Relaxed structures: MgIn2

In MgIn2, every In atom was replaced by Ga or Sn. Each began in the structure of MgIn2, and the atoms and the lattice relaxed within its symmetry.

MgIn2 (R32), relaxed in r2SCAN (our DFT code):
{"group": "R32", "cell": {"a": 5.696, "c": 15.565}, "sites": [["In", "3a", 0, 0, 0], ["In", "9e", 0, 0.6717, 0.5], ["Mg", "6c", 0, 0, 0.3299]]}

MgIn2 (R32), relaxed in PBEsol (our DFT code):
{"group": "R32", "cell": {"a": 5.657, "c": 15.538}, "sites": [["In", "3a", 0, 0, 0], ["In", "9e", 0, 0.6707, 0.5], ["Mg", "6c", 0, 0, 0.3307]]}

MgIn2 (R32), relaxed in vdW-DF-cx (VASP):
{"group": "R32", "cell": {"a": 5.682, "c": 15.589}, "sites": [["In", "3a", 0, 0, 0], ["In", "9e", 0, 0.6711, 0.5], ["Mg", "6c", 0, 0, 0.3305]]}

MgIn2 (R32), relaxed in N12 (VASP):
{"group": "R32", "cell": {"a": 5.647, "c": 15.585}, "sites": [["In", "3a", 0, 0, 0], ["In", "9e", 0, 0.6706, 0.5], ["Mg", "6c", 0, 0, 0.3309]]}

MgIn2 (R32), relaxed in LDA (CP2K):
{"group": "R32", "cell": {"a": 5.629, "c": 15.494}, "sites": [["In", "3a", 0, 0, 0], ["In", "9e", 0, 0.6692, 0.5], ["Mg", "6c", 0, 0, 0.3312]]}

MgGa2 (R32), relaxed in r2SCAN (our DFT code):
{"group": "R32", "cell": {"a": 5.231, "c": 14.046}, "sites": [["Ga", "3a", 0, 0, 0], ["Ga", "9e", 0, 0.6639, 0.5], ["Mg", "6c", 0, 0, 0.3324]]}

MgGa2 (R32), relaxed in PBEsol (our DFT code):
{"group": "R32", "cell": {"a": 5.204, "c": 14.134}, "sites": [["Ga", "3a", 0, 0, 0], ["Ga", "9e", 0, 0.6632, 0.5], ["Mg", "6c", 0, 0, 0.3328]]}

MgGa2 (R32), relaxed in vdW-DF-cx (VASP):
{"group": "R32", "cell": {"a": 5.232, "c": 14.121}, "sites": [["Ga", "3a", 0, 0, 0], ["Ga", "9e", 0, 0.665, 0.5], ["Mg", "6c", 0, 0, 0.3322]]}

MgGa2 (R32), relaxed in LDA (CP2K):
{"group": "R32", "cell": {"a": 5.202, "c": 14.087}, "sites": [["Ga", "3a", 0, 0, 0], ["Ga", "9e", 0, 0.6584, 0.5], ["Mg", "6c", 0, 0, 0.3345]]}

MgSn2 (R32), relaxed in r2SCAN (our DFT code):
{"group": "R32", "cell": {"a": 5.724, "c": 15.822}, "sites": [["Mg", "6c", 0, 0, 0.329], ["Sn", "3a", 0, 0, 0], ["Sn", "9e", 0, 0.6745, 0.5]]}

MgSn2 (R32), relaxed in vdW-DF-cx (VASP):
{"group": "R32", "cell": {"a": 5.702, "c": 15.895}, "sites": [["Mg", "6c", 0, 0, 0.3304], ["Sn", "3a", 0, 0, 0], ["Sn", "9e", 0, 0.6715, 0.5]]}

MgSn2 (R32), relaxed in N12 (VASP):
{"group": "R32", "cell": {"a": 5.647, "c": 15.77}, "sites": [["Mg", "6c", 0, 0, 0.3307], ["Sn", "3a", 0, 0, 0], ["Sn", "9e", 0, 0.6711, 0.5]]}

MgSn2 (R32), relaxed in LDA (CP2K):
{"group": "R32", "cell": {"a": 5.65, "c": 15.797}, "sites": [["Mg", "6c", 0, 0, 0.3308], ["Sn", "3a", 0, 0, 0], ["Sn", "9e", 0, 0.6703, 0.5]]}

MgSn2 (R32), held on the lattice of MgIn2, relaxed in r2SCAN (our DFT code):
{"group": "R32", "cell": {"a": 5.695, "c": 15.57}, "sites": [["Mg", "6c", 0, 0, 0.329], ["Sn", "3a", 0, 0, 0], ["Sn", "9e", 0, 0.6753, 0.5]]}

MgSn2 (R32), held on the lattice of MgIn2, relaxed in PBEsol (our DFT code):
{"group": "R32", "cell": {"a": 5.657, "c": 15.538}, "sites": [["Mg", "6c", 0, 0, 0.3302], ["Sn", "3a", 0, 0, 0], ["Sn", "9e", 0, 0.6729, 0.5]]}

MgSn2 (R32), held on the lattice of MgIn2, relaxed in vdW-DF-cx (VASP):
{"group": "R32", "cell": {"a": 5.682, "c": 15.589}, "sites": [["Mg", "6c", 0, 0, 0.3302], ["Sn", "3a", 0, 0, 0], ["Sn", "9e", 0, 0.673, 0.5]]}

MgSn2 (R32), held on the lattice of MgIn2, relaxed in N12 (VASP):
{"group": "R32", "cell": {"a": 5.647, "c": 15.585}, "sites": [["Mg", "6c", 0, 0, 0.3304], ["Sn", "3a", 0, 0, 0], ["Sn", "9e", 0, 0.6723, 0.5]]}

MgSn2 (R32), held on the lattice of MgIn2, relaxed in LDA (CP2K):
{"group": "R32", "cell": {"a": 5.63, "c": 15.49}, "sites": [["Mg", "6c", 0, 0, 0.3309], ["Sn", "3a", 0, 0, 0], ["Sn", "9e", 0, 0.6719, 0.5]]}
